Computed properties of LaPdZnPb2 (I-4m2)

LaPdZnPb2 was modelled from LaPdZnGe2 (I-4m2) by replacing Ge by Pb.

How was it computed?
Structure relaxed by r2SCAN in our DFT code. Relaxed separately: the hybrid HSE06 (our DFT code), PBEsol (our DFT code) and the machine-learned potential PET-OMAD-S.

Computing times, on virtual CPUs of a shared AMD EPYC server
Method | k-points | One run
r2SCAN (our DFT code) | 9×9×9 | 57 s on 1 CPU
PBEsol (our DFT code) | 9×9×9 | 49 s on 1 CPU
r2SCAN+SOC (our DFT code) | 9×9×9 | 2.1 min on 1 CPU
OFR2 (VASP) | 9×9×9 | not given
HSE06 (our DFT code) | 7×7×7 | 57 s on 4 CPUs
PET-OMAD-S | n/a | under 1 s on 1 CPU
One run is the wall time to compute the 5-atom cell from scratch, at fixed geometry with those k-points, plus any analysis of its bands, orbitals and charges, which differs between methods.

A machine-learned potential finds that this structure, once disturbed, distorts and gains at least 102 meV per atom. HSE06 tends to make a metal's bands too wide and its moments too large, so a GGA is often nearer to measurement. The density of states is a broadened average over interpolated bands, and can be 20% or more from the value at the Fermi level itself.

Where are the atoms?
data_LaPdZnPb2
_symmetry_space_group_name_H-M 'I-4m2'
_symmetry_Int_Tables_number 119
_cell_length_a 4.58
_cell_length_b 4.58
_cell_length_c 11.824
_cell_angle_alpha 90
_cell_angle_beta 90
_cell_angle_gamma 90
loop_
_atom_site_label
_atom_site_fract_x
_atom_site_fract_y
_atom_site_fract_z
Zn1 0.5 0 0.25
Pb1 0 0 0.3749
Pd1 0 0.5 0.25
La1 0 0 0

What is known of its stability?
At 0 K, r2SCAN finds it unstable, with imaginary vibration at the zone centre (down to 56i cm⁻¹).

What does the calculation predict?
Formation energy (eV/atom): r2SCAN gives −0.451, HSE06 gives −0.515, PBEsol gives −0.358, PET-OMAD-S gives −0.343
Volume per atom (Å³): r2SCAN gives 24.80, HSE06 gives 24.76, PBEsol gives 24.09, PET-OMAD-S gives 24.14
Density of states at E_F (states/eV per atom): r2SCAN gives 0.29, HSE06 gives 0.22, PBEsol gives 0.30
Highest phonon at Γ (cm⁻¹): r2SCAN gives 154, HSE06 gives 156, PBEsol gives 159, PET-OMAD-S gives 148

It has no band gap in r2SCAN. It has none in HSE06 either.